Pt4AgTiCu4 (Pmmm)

Pt4AgTiCu4 was modelled from Pt4AgCu5 (Pmmm) by replacing 20% of the Cu by Ti in an ordered pattern.

Method
Structure relaxed by r2SCAN in our DFT code. Relaxed separately: the hybrid HSE06 (our DFT code), PBEsol (our DFT code) and the machine-learned potential MACE-MPA-0.

Computing times, on virtual CPUs of a shared AMD EPYC server
Method | k-points | One run
r2SCAN (our DFT code) | 13×10×3 | 1.8 min on 1 CPU
PBEsol (our DFT code) | 13×10×3 | 86 s on 1 CPU
MS-PBEl (VASP) | 13×10×3 | not given
HSE06 (our DFT code) | 12×10×3 | 49 s on 12 CPUs
MACE-MPA-0 | n/a | under 1 s on 1 CPU
One run is the wall time to compute the 10-atom cell from scratch, at fixed geometry with those k-points, plus any analysis of its bands, orbitals and charges, which differs between methods.

HSE06 tends to make a metal's bands too wide and its moments too large, so a GGA is often nearer to measurement. The density of states is a broadened average over interpolated bands, and can be 20% or more from the value at the Fermi level itself.

Structure
The crystal is orthorhombic (Pmmm). Its primitive cell in POSCAR format:
Pt4AgTiCu4
1.0
2.8199 0 0
0 3.5719 0
0 0 13.9032
Ti Cu Ag Pt
1 4 1 4
Direct
0.5 0.5 0
0.5 0.5 0.2045
0.5 0.5 0.7955
0.5 0.5 0.3944
0.5 0.5 0.6056
0 0 0.5
0 0 0.1024
0 0 0.8976
0 0 0.2996
0 0 0.7004

Stability
At 0 K, r2SCAN finds no imaginary vibration at the zone centre. Its r2SCAN energy of mixing from Pt4AgCu5 and Pt4AgTi5 in the Pmmm structure is −119 meV/atom.

Properties
Property | Method and value
Formation energy (eV/atom) | r2SCAN gives −0.362, HSE06 gives −0.408, PBEsol gives −0.329, MACE-MPA-0 gives −0.342
Volume per atom (Å³) | r2SCAN gives 14.00, HSE06 gives 14.16, PBEsol gives 13.75, MACE-MPA-0 gives 14.40
Bulk modulus (GPa) | PBEsol gives 202, MACE-MPA-0 gives 160
Density of states within 0.4 eV of E_F (states/eV per atom) | r2SCAN gives 0.49, HSE06 gives 0.31, PBEsol gives 0.52
Shear modulus (GPa) | PBEsol gives 70, MACE-MPA-0 gives 61
Debye temperature from elasticity (K) | PBEsol gives 309, MACE-MPA-0 gives 289

It has no band gap in r2SCAN, and the states at the Fermi level are mainly Pt d and Ti d. It has none in HSE06 either.